Relaxed structures: Ga2Cu

In Ga2Cu, every Ga atom was replaced by Nb or Ta. Each began in the structure of Ga2Cu, and the atoms and the lattice relaxed within its symmetry.

Ga2Cu (P4/mmm), unstable to distortion according to a learned potential, relaxed in PBEsol (VASP):
{"group": "P4/mmm", "cell": {"a": 4.128, "c": 2.834}, "sites": [["Cu", "1a", 0, 0, 0], ["Ga", "2e", 0, 0.5, 0.5]]}

Nb2Cu (P4/mmm), unstable to distortion according to a learned potential, relaxed in PBEsol (VASP):
{"group": "P4/mmm", "cell": {"a": 4.159, "c": 3.036}, "sites": [["Cu", "1a", 0, 0, 0], ["Nb", "2e", 0, 0.5, 0.5]]}

Nb2Cu (P4/mmm), held on the lattice of Ga2Cu, relaxed in PBEsol (VASP):
{"group": "P4/mmm", "cell": {"a": 4.127, "c": 2.833}, "sites": [["Cu", "1a", 0, 0, 0], ["Nb", "2e", 0, 0.5, 0.5]]}
